Relaxed structures: Y8ZnP3Te4

One point defect at a time was put into Y8ZnP3Te4: Y vacancy (next to 3 P and 3 Te); Te vacancy (site 1 of 2); P interstitial. The perfect cell has 32 atoms. Its lattice was held, and the atoms relaxed.

A neutral Y vacancy (next to 3 P and 3 Te) in Y8ZnP3Te4 (R-3m), 32-atom cell, relaxed in r2SCAN:
{"group": "R3m", "cell": {"a": 8.321, "c": 42.145}, "sites": [["P", "9b", 0.167, 0.334, 0.3332], ["P", "9b", 0.1727, 0.3454, 0.8324], ["Te", "3a", 0, 0, 0.2506], ["Te", "3a", 0, 0, 0.7504], ["Te", "9b", 0.1683, 0.3365, 0.583], ["Te", "9b", 0.1702, 0.3403, 0.0834], ["Y", "3a", 0, 0, 0.1304], ["Y", "3a", 0, 0, 0.3676], ["Y", "3a", 0, 0, 0.6292], ["Y", "9b", 0.0007, 0.5004, 0.6294], ["Y", "9b", 0.0021, 0.5011, 0.3698], ["Y", "9b", 0.007, 0.5035, 0.8701], ["Y", "9b", 0.1723, 0.3447, 0.4662], ["Zn", "3a", 0, 0, 0.0003], ["Zn", "3a", 0, 0, 0.5008]]}

A neutral Y vacancy (next to 3 P and 3 Te) in Y8ZnP3Te4 (R-3m), 32-atom cell, relaxed in PBEsol:
{"group": "R3m", "cell": {"a": 8.2, "c": 41.558}, "sites": [["P", "9b", 0.0016, 0.5008, 0.0003], ["P", "9b", 0.0088, 0.5044, 0.5004], ["Te", "3a", 0, 0, 0.2496], ["Te", "3a", 0, 0, 0.7495], ["Te", "9b", 0.0063, 0.5032, 0.2498], ["Te", "9b", 0.0079, 0.504, 0.7508], ["Y", "3a", 0, 0, 0.3712], ["Y", "3a", 0, 0, 0.6325], ["Y", "3a", 0, 0, 0.8693], ["Y", "9b", 0.0032, 0.5016, 0.3708], ["Y", "9b", 0.0129, 0.5064, 0.8679], ["Y", "9b", 0.1696, 0.3392, 0.9633], ["Y", "9b", 0.171, 0.342, 0.4626], ["Zn", "3a", 0, 0, 0.4993], ["Zn", "3a", 0, 0, 0.9997]]}

A neutral Te vacancy (site 1 of 2) in Y8ZnP3Te4 (R-3m), 32-atom cell, relaxed in r2SCAN:
{"group": "R-3m", "cell": {"a": 8.321, "c": 42.145}, "sites": [["P", "18h", 0.0007, 0.5003, 0.7503], ["Te", "3a", 0, 0, 0], ["Te", "9d", 0, 0.5, 0.5], ["Te", "9e", 0, 0.5, 0], ["Y", "6c", 0, 0, 0.1183], ["Y", "6c", 0, 0, 0.3822], ["Y", "18h", 0.0009, 0.5004, 0.6193], ["Y", "18h", 0.0077, 0.5038, 0.1198], ["Zn", "6c", 0, 0, 0.2485]]}

A neutral Te vacancy (site 1 of 2) in Y8ZnP3Te4 (R-3m), 32-atom cell, relaxed in PBEsol:
{"group": "R-3m", "cell": {"a": 8.2, "c": 41.558}, "sites": [["P", "18h", 0.0006, 0.5003, 0.2504], ["Te", "3b", 0, 0, 0.5], ["Te", "9d", 0, 0.5, 0.5], ["Te", "9e", 0, 0.5, 0], ["Y", "6c", 0, 0, 0.1179], ["Y", "6c", 0, 0, 0.3815], ["Y", "18h", 0.0042, 0.5021, 0.1195], ["Y", "18h", 0.0145, 0.5073, 0.6206], ["Zn", "6c", 0, 0, 0.2522]]}

A neutral P interstitial in Y8ZnP3Te4 (R-3m), 32-atom cell, relaxed in r2SCAN:
{"group": "R3m", "cell": {"a": 8.321, "c": 42.145}, "sites": [["P", "3a", 0, 0, 0.5001], ["P", "9b", 0.0009, 0.5004, 0.9991], ["P", "9b", 0.003, 0.5015, 0.4961], ["Te", "3a", 0, 0, 0.2494], ["Te", "3a", 0, 0, 0.7484], ["Te", "9b", 0.1679, 0.3359, 0.0818], ["Te", "9b", 0.1709, 0.3417, 0.5813], ["Y", "3a", 0, 0, 0.1288], ["Y", "3a", 0, 0, 0.3669], ["Y", "3a", 0, 0, 0.6328], ["Y", "3a", 0, 0, 0.8641], ["Y", "9b", 0.002, 0.501, 0.3682], ["Y", "9b", 0.0027, 0.5014, 0.1294], ["Y", "9b", 0.0272, 0.5136, 0.8643], ["Y", "9b", 0.1683, 0.3365, 0.9637], ["Zn", "3a", 0, 0, 0.5591], ["Zn", "3a", 0, 0, 0.9982]]}

A neutral P interstitial in Y8ZnP3Te4 (R-3m), 32-atom cell, relaxed in PBEsol:
{"group": "R3m", "cell": {"a": 8.2, "c": 41.558}, "sites": [["P", "3a", 0, 0, 0.5], ["P", "9b", 0.167, 0.3339, 0.3342], ["P", "9b", 0.1677, 0.3354, 0.8373], ["Te", "3a", 0, 0, 0.2513], ["Te", "3a", 0, 0, 0.7507], ["Te", "9b", 0.0021, 0.501, 0.2517], ["Te", "9b", 0.0121, 0.506, 0.7518], ["Y", "3a", 0, 0, 0.136], ["Y", "3a", 0, 0, 0.3675], ["Y", "3a", 0, 0, 0.6331], ["Y", "3a", 0, 0, 0.8716], ["Y", "9b", 0.0079, 0.5039, 0.37], ["Y", "9b", 0.1686, 0.3372, 0.2041], ["Y", "9b", 0.1697, 0.3394, 0.9647], ["Y", "9b", 0.1793, 0.3586, 0.4689], ["Zn", "3a", 0, 0, 0.0017], ["Zn", "3a", 0, 0, 0.4402]]}
